Trigonal Ti5NbC3N3 from first principles

The starting structure is that of TiN (Fm-3m), with 1/6 of the Ti replaced by Nb and 1/2 of the N replaced by C in one ordered arrangement.

How was it computed?
Quantum ESPRESSO relaxed the cell in PBE, with GBRV 1.5 ultrasoft PBE pseudopotentials, cutoffs of 40 Ry for the orbitals and 320 Ry for the density, and Gaussian smearing of 0.1 eV. A copy was also relaxed with the machine-learned potential MACE-MPA-0.

Computing times, on virtual CPUs of a shared server
Method | k-points | One run
PBE (Quantum ESPRESSO) | 11×11×2 | 3.7 min on 8 CPUs
MACE-MPA-0 | n/a | under 1 s on 1 CPU
One run is the wall time to compute the 12-atom cell from scratch, at fixed geometry with those k-points, plus any analysis of its bands, orbitals and charges, which differs between methods.

The density of states is a broadened average over interpolated bands, and can be 20% or more from the value at the Fermi level itself. The formation energy's elemental references include diamond-cubic C. The k-mesh alone can make changes of about 3% in the density of states, so its trend here is hardly resolved.

Where are the atoms?
Trigonal, P3m1 (No. 156), with a = 3.049 Å, c = 15.021 Å
C 1a (0, 0, 0.2473), 1c (2/3, 1/3, 0.5886), 1b (1/3, 2/3, 0.9174)
N 1c (2/3, 1/3, 0.0823), 1b (1/3, 2/3, 0.4121), 1a (0, 0, 0.7526)
Ti 1a (0, 0, 0.9992), 1b (1/3, 2/3, 0.1653), 1c (2/3, 1/3, 0.3281), 1b (1/3, 2/3, 0.6686), 1c (2/3, 1/3, 0.8361)
Nb 1a (0, 0, 0.5024)

What does the calculation predict?
Property | PBE | MACE-MPA-0
Formation energy (eV/atom) | −1.267 | −1.272
Volume per atom (Å³) | 10.08 | 10.03
Bulk modulus (GPa) | n/a | 281
Density of states within 0.4 eV of E_F (states/eV per atom) | 0.34 | n/a

It has no band gap in PBE, and the states at the Fermi level are mainly Ti d. The tight-binding model GFN1-xTB disagrees on the volume per atom, giving 8.97 Å³.

What is known of its stability?
At 0 K, MACE-MPA-0 finds no imaginary vibration in a supercell of 48 atoms.